Relaxed structures: Ta2NiS5

Sheets with different numbers of (010) layers were taken from layered Ta2NiS5, stacked as in the bulk. Indices refer to the conventional cell of the ordered crystal (Cmcm). Each sheet stands free in vacuum, and its atoms and in-plane lattice relaxed.

Ta2NiS5 (Cmcm), relaxed in PBE+D3(BJ) (GPAW):
{"group": "Cmcm", "cell": {"a": 3.365, "b": 11.978, "c": 15.016}, "sites": [["Ni", "4c", 0, 0.3022, 0.25], ["S", "4c", 0, 0.3219, 0.75], ["S", "8f", 0, 0.1432, 0.0497], ["S", "8f", 0, 0.4203, 0.1369], ["Ta", "8f", 0, 0.2213, 0.6067]]}

A sheet of Ta2NiS5 (Cmcm), 1 layer, relaxed in PBE+D3(BJ) (GPAW):
16
Lattice="14.9746 0 0 0 3.368 0 0 0 17.0781" pbc="T T F"
S 9.526 1.684 6.454
S 12.936 1.684 6.454
S 0.774 0 7.263
S 6.713 0 7.263
S 3.744 1.684 7.726
Ni 11.231 1.684 7.867
Ta 9.067 0 8.158
Ta 13.395 0 8.158
Ta 1.58 1.684 8.92
Ta 5.907 1.684 8.92
Ni 3.744 0 9.211
S 11.231 0 9.352
S 8.261 1.684 9.815
S 14.201 1.684 9.815
S 2.039 0 10.624
S 5.448 0 10.624

A sheet of Ta2NiS5 (Cmcm), 2 layers, relaxed in PBE+D3(BJ) (GPAW):
32
Lattice="14.9865 0 0 0 3.3651 0 0 0 23.0693" pbc="T T F"
S 9.541 1.683 6.447
S 12.938 1.683 6.447
S 0.763 0 7.231
S 6.73 0 7.231
S 3.747 1.683 7.685
Ni 11.24 1.683 7.868
Ta 9.078 0 8.151
Ta 13.402 0 8.151
Ta 1.587 1.683 8.881
Ta 5.906 1.683 8.881
Ni 3.747 0 9.174
S 11.24 0 9.351
S 8.253 1.683 9.791
S 14.226 1.683 9.791
S 2.041 0 10.579
S 5.452 0 10.579
S 9.534 0 12.49
S 12.945 0 12.49
S 0.76 1.683 13.278
S 6.733 1.683 13.278
S 3.747 0 13.718
Ni 11.24 0 13.896
Ta 9.08 1.683 14.188
Ta 13.399 1.683 14.188
Ta 1.584 0 14.918
Ta 5.909 0 14.918
Ni 3.747 1.683 15.201
S 11.24 1.683 15.384
S 8.257 0 15.838
S 14.223 0 15.838
S 2.048 1.683 16.622
S 5.445 1.683 16.622
